Relaxed structures: Hf2V3Rh

In Hf2V3Rh, one Hf atom in 8 was replaced by Sc, Y or Zr. All runs used one cell of 24 atoms, in which the atoms and the lattice relaxed.

Sc substituting for Hf in Hf2V3Rh (R-3m), 1 in 8, relaxed in r2SCAN:
{"group": "R3m", "cell": {"a": 10.26, "c": 12.736}, "sites": [["Hf", "3a", 0, 0, 0.6254], ["Hf", "9b", 0.1668, 0.3335, 0.9579], ["Hf", "9b", 0.1668, 0.3335, 0.7085], ["Rh", "3a", 0, 0, 0.0003], ["Rh", "9b", 0, 0.5, 0], ["Sc", "3a", 0, 0, 0.3751], ["V", "9b", 0.084, 0.168, 0.166], ["V", "9b", 0.1661, 0.083, 0.8337], ["V", "18c", 0.0009, 0.2513, 0.5002]]}

Sc substituting for Hf in Hf2V3Rh (R-3m), 1 in 8, relaxed in PBEsol:
{"group": "R3m", "cell": {"a": 10.151, "c": 12.709}, "sites": [["Hf", "3a", 0, 0, 0.6254], ["Hf", "9b", 0.1668, 0.3335, 0.7084], ["Hf", "9b", 0.1668, 0.3336, 0.9581], ["Rh", "3a", 0, 0, 0.0001], ["Rh", "9b", 0.0001, 0.5, 0], ["Sc", "3a", 0, 0, 0.375], ["V", "9b", 0.084, 0.168, 0.1661], ["V", "9b", 0.1661, 0.0831, 0.8337], ["V", "18c", 0.0008, 0.2511, 0.5001]]}

Sc substituting for Hf in Hf2V3Rh (R-3m), 1 in 8, relaxed in r2SCAN+SOC:
{"group": "R3m", "cell": {"a": 10.256, "c": 12.729}, "sites": [["Hf", "3a", 0, 0, 0.6253], ["Hf", "9b", 0.1667, 0.3335, 0.7085], ["Hf", "9b", 0.1668, 0.3335, 0.9579], ["Rh", "3a", 0, 0, 0.0002], ["Rh", "9b", 0, 0.5, 0], ["Sc", "3a", 0, 0, 0.3751], ["V", "9b", 0.084, 0.1679, 0.166], ["V", "9b", 0.1661, 0.083, 0.8336], ["V", "18c", 0.0009, 0.2512, 0.5002]]}

Y substituting for Hf in Hf2V3Rh (R-3m), 1 in 8, relaxed in r2SCAN:
{"group": "R3m", "cell": {"a": 10.31, "c": 12.79}, "sites": [["Hf", "3a", 0, 0, 0.627], ["Hf", "9b", 0, 0.5, 0.375], ["Hf", "9b", 0.0029, 0.5015, 0.6237], ["Rh", "3a", 0, 0, 0.0004], ["Rh", "9b", 0.168, 0.336, 0.3335], ["V", "9b", 0.0843, 0.1686, 0.1642], ["V", "9b", 0.1651, 0.0826, 0.834], ["V", "18c", 0.0016, 0.254, 0.5012], ["Y", "3a", 0, 0, 0.3745]]}

Y substituting for Hf in Hf2V3Rh (R-3m), 1 in 8, relaxed in PBEsol:
{"group": "R3m", "cell": {"a": 10.196, "c": 12.763}, "sites": [["Hf", "3a", 0, 0, 0.6269], ["Hf", "9b", 0.0027, 0.5013, 0.6239], ["Hf", "9b", 0.1667, 0.3334, 0.7082], ["Rh", "3a", 0, 0, 0.0003], ["Rh", "9b", 0.1681, 0.3362, 0.3334], ["V", "9b", 0.0844, 0.1687, 0.1643], ["V", "9b", 0.1652, 0.0826, 0.834], ["V", "18c", 0.0016, 0.2538, 0.5011], ["Y", "3a", 0, 0, 0.3744]]}

Y substituting for Hf in Hf2V3Rh (R-3m), 1 in 8, relaxed in r2SCAN+SOC:
{"group": "R3m", "cell": {"a": 10.305, "c": 12.784}, "sites": [["Hf", "3a", 0, 0, 0.6269], ["Hf", "9b", 0.0028, 0.5014, 0.6237], ["Hf", "9b", 0.1667, 0.3334, 0.7084], ["Rh", "3a", 0, 0, 0.0004], ["Rh", "9b", 0.1681, 0.3362, 0.3334], ["V", "9b", 0.0843, 0.1686, 0.1641], ["V", "9b", 0.165, 0.0825, 0.834], ["V", "18c", 0.0017, 0.254, 0.5013], ["Y", "3a", 0, 0, 0.3744]]}

Zr substituting for Hf in Hf2V3Rh (R-3m), 1 in 8, relaxed in r2SCAN:
{"group": "R3m", "cell": {"a": 10.272, "c": 12.732}, "sites": [["Hf", "3a", 0, 0, 0.6252], ["Hf", "9b", 0.0001, 0.5001, 0.3752], ["Hf", "9b", 0.0003, 0.5002, 0.6247], ["Rh", "3a", 0, 0, 0.0001], ["Rh", "9b", 0.1671, 0.3342, 0.3333], ["V", "9b", 0.0834, 0.1668, 0.1662], ["V", "9b", 0.1664, 0.0832, 0.8335], ["V", "18c", 0.0002, 0.2507, 0.5002], ["Zr", "3a", 0, 0, 0.3749]]}

Zr substituting for Hf in Hf2V3Rh (R-3m), 1 in 8, relaxed in PBEsol:
{"group": "R3m", "cell": {"a": 10.156, "c": 12.719}, "sites": [["Hf", "3a", 0, 0, 0.6253], ["Hf", "9b", 0.0001, 0.5001, 0.3749], ["Hf", "9b", 0.0002, 0.5001, 0.625], ["Rh", "3a", 0, 0, 0.0001], ["Rh", "9b", 0.1671, 0.3342, 0.3333], ["V", "9b", 0.0834, 0.1668, 0.1662], ["V", "9b", 0.1664, 0.0832, 0.8335], ["V", "18c", 0.0002, 0.2506, 0.5002], ["Zr", "3a", 0, 0, 0.3747]]}

Zr substituting for Hf in Hf2V3Rh (R-3m), 1 in 8, relaxed in r2SCAN+SOC:
{"group": "R3m", "cell": {"a": 10.268, "c": 12.727}, "sites": [["Hf", "3a", 0, 0, 0.6252], ["Hf", "9b", 0.0001, 0.5001, 0.3752], ["Hf", "9b", 0.0003, 0.5002, 0.6247], ["Rh", "3a", 0, 0, 0.0001], ["Rh", "9b", 0.1671, 0.3342, 0.3333], ["V", "9b", 0.0834, 0.1668, 0.1661], ["V", "9b", 0.1664, 0.0832, 0.8335], ["V", "18c", 0.0002, 0.2507, 0.5003], ["Zr", "3a", 0, 0, 0.3749]]}
